Relaxed structures: Li2In2SeS3

The amount of P in Li2In2SeS3 was varied, by putting it in place of one S atom (site 2 of 2) in cells of 32 and 16 atoms. In each cell the atoms and the lattice relaxed.

P substituting for S (site 2 of 2) in Li2In2SeS3 (C2), 8.33% P, spin-polarized, relaxed in r2SCAN:
32
Lattice="-5.7876 5.7814 0.0227 5.7876 5.7814 -0.0227 0.0439 5.7814 -11.3859" pbc="T T T"
In -2.805 8.657 -11.364
Li -0.018 11.602 -11.361
In -2.808 14.45 -11.369
Li -0.03 5.864 -11.3
S 1.487 7.27 -9.999
S -1.395 10.15 -9.979
S 1.536 12.938 -10.027
S 4.428 10.099 -9.943
Li 0.05 14.276 -8.729
Li 0.096 8.752 -8.63
In -2.941 11.524 -8.559
In 2.928 11.512 -8.543
Se -1.394 7.308 -7.111
P -4.313 10.008 -7.099
S 1.474 10.09 -7.122
Se -1.444 13.09 -7.11
In 0.102 5.742 -5.662
In 0.021 11.512 -5.701
Li 2.852 8.752 -5.613
Li -2.889 8.494 -5.493
S -1.479 10.099 -4.301
S -1.443 4.368 -4.242
S -4.375 7.156 -4.194
S 1.462 7.27 -4.245
In -0.034 2.875 -2.857
Li -2.821 5.821 -2.86
Li 2.978 5.864 -2.944
In -0.031 8.668 -2.852
Se 1.475 4.435 -1.46
S -1.441 7.22 -1.418
S 4.346 7.209 -1.44
Se 1.43 10.216 -1.398

P substituting for S (site 2 of 2) in Li2In2SeS3 (C2), 8.33% P, spin-polarized, relaxed in PBEsol:
32
Lattice="-5.7518 5.7137 0.025 5.7518 5.7137 -0.025 0.0484 5.7137 -11.3475" pbc="T T T"
Li -0.031 5.801 -11.25
In -2.783 8.56 -11.331
Li -0.021 11.468 -11.317
In -2.787 14.282 -11.329
S 1.476 7.18 -9.961
S 1.525 12.782 -10
S -1.37 10.031 -9.941
S 4.417 9.985 -9.908
Li 0.052 14.108 -8.718
Li 0.109 8.652 -8.611
In -2.93 11.365 -8.513
In 2.918 11.383 -8.506
Se -1.373 7.251 -7.083
P -4.284 9.83 -7.073
S 1.468 9.957 -7.098
Se -1.442 12.965 -7.088
In 0.114 5.652 -5.659
In 0.018 11.383 -5.691
Li 2.828 8.652 -5.586
Li -2.867 8.394 -5.454
S -1.48 9.985 -4.289
S -1.445 4.318 -4.231
S -4.34 7.068 -4.171
S 1.461 7.18 -4.236
Li -2.795 5.754 -2.855
Li 2.967 5.801 -2.947
In -0.032 2.846 -2.841
In -0.029 8.568 -2.843
Se 1.469 4.412 -1.454
S -1.432 7.121 -1.412
S 4.32 7.108 -1.437
Se 1.419 10.126 -1.395

P substituting for S (site 2 of 2) in Li2In2SeS3 (C2), 16.7% P, spin-polarized, relaxed in r2SCAN:
16
Lattice="2.9425 -2.9104 -5.7469 -2.8194 2.9195 -5.6885 5.7527 5.8203 -0.0671" pbc="T T T"
Li 5.853 5.661 -11.331
S 1.483 1.493 -10.09
S 4.407 4.308 -9.969
In 2.88 -0.002 -8.644
Se 4.368 1.572 -7.195
P 7.301 4.301 -7.215
S 1.505 4.387 -7.162
Se -1.336 1.551 -7.13
In 0.179 -0.002 -5.691
Li 2.873 3.002 -5.694
In 0.055 5.805 -5.73
S 4.405 4.368 -4.378
S 1.507 1.555 -4.289
Li 2.962 0.095 -2.97
Li 2.93 5.662 -3.047
In 5.757 2.889 -2.922

P substituting for S (site 2 of 2) in Li2In2SeS3 (C2), 16.7% P, spin-polarized, relaxed in PBEsol:
16
Lattice="2.9294 -2.8673 -5.7406 -2.7908 2.8802 -5.6761 5.706 5.733 -0.0773" pbc="T T T"
Li 5.822 5.571 -11.298
S 1.469 1.475 -10.071
S 4.384 4.247 -9.948
In 2.86 -0.023 -8.63
Se 4.334 1.582 -7.194
P 7.267 4.179 -7.214
S 1.496 4.316 -7.152
Se -1.304 1.568 -7.111
In 0.209 -0.018 -5.704
Li 2.848 2.969 -5.684
S 4.372 4.311 -4.389
S 1.516 1.537 -4.29
Li 2.91 5.582 -3.064
Li 2.949 0.098 -2.981
In 5.714 2.859 -2.914
In 2.839 2.847 -0.049
